Magnetic moments of Li4Co3NiO8 (R-3m)

The starting structure is Materials Project mp-867537.

Method
VASP relaxed the atoms and the lattice in PBE+U, with PBE PAW potentials (Li_sv, O, Co, Ni_pv), a 520 eV cutoff, Gaussian smearing of 0.05 eV, U = 3.32 eV on Co d, U = 6.2 eV on Ni d and 5×5×5 k-points along the computed cell's own vectors. r2SCAN was run once at that geometry, with no U, from the same starting spins. The spins are collinear and spin–orbit coupling is left out, so no moment has an orbital part. An atom's moment is the part within a sphere round it, so the atoms' moments needn't add up to the cell's. In a test, such moments on V to Ni lay typically 0.2 to 0.4 μB from measured ordered moments.

Computing times, on virtual CPUs of a shared server
Method | k-points | Work | Runs | Total CPU time
PBE+U (VASP) | 5×5×5 | 1 cell of 16 atoms, relaxed | 15 | 5.5 h
r2SCAN (VASP) | 5×5×5 | 1 cell of 16 atoms, fixed geometry | 1 | 10 min
A total includes any relaxation, mostly from another method's geometry, and further runs for band edges, spin states, other properties or references, whose cells and meshes can differ.

In a metal, r2SCAN tends to overstate moments. The PBE+U formation energy is against the pure elements, each relaxed by the same method but with no U on Co or Ni. It includes the fitted corrections of Wang et al. (2021) that the Materials Project uses: −0.687 eV for each O, −1.638 eV for each Co and −2.541 eV for each Ni. In a test on known compounds, such values lay typically 0.05 eV per atom from measured enthalpies, and over 0.18 in one case of ten. It doesn't show whether the crystal is stable against other compounds.

Structure
The crystal is trigonal (R-3m). Its 16-atom cell in extended XYZ format, in Å:
16
Lattice="2.8486 1.6446 4.7232 -2.8486 1.6446 4.7232 0 -3.2893 4.7232" pbc="T T T"
Li 0 -1.645 2.362
Li 1.424 0.822 2.362
Li 0 0 7.085
Li -1.424 0.822 2.362
O 0 -1.592 5.77
O 1.379 -0.796 8.4
O 0 0 3.69
O -1.379 -0.796 8.4
O 1.379 0.796 5.77
O 0 0 10.48
O -1.379 0.796 5.77
O 0 1.592 8.4
Co 1.424 -0.822 4.723
Co -1.424 -0.822 4.723
Co 0 1.645 4.723
Ni 0 0 0

Spin moments in μB, in the same order of atoms:
PBE+U: 0.00 0.00 0.00 0.00 −0.05 −0.05 0.00 −0.05 −0.05 0.00 −0.05 −0.05 −0.05 −0.05 −0.05 1.48
r2SCAN: 0.00 0.00 0.00 0.00 0.00 0.00 0.00 0.00 0.00 0.00 0.00 0.00 −0.06 −0.06 −0.06 1.12

Results
Net spin moment of the 16-atom cell: PBE+U gives 1.00 μB, r2SCAN gives 1.00 μB
Formation energy: PBE+U gives −1.711 eV/atom
Volume: PBE+U gives 8.30 Å³ per atom

In PBE+U the state given has parallel spins, and no gap or one of under 0.1 eV. Its spins started with sizes of 0.6 μB on Co and 1 μB on Ni. The crystal was relaxed from a start with parallel spins. No other order was tried, so the true one is left open. The same was done from high starting moments on Co and Ni, which ended 94 meV per atom higher, with up to 3.0 μB on Co or Ni. The relaxation kept the symmetry of the atoms and their starting spins. Any distortions of under 0.02 Å were then averaged out.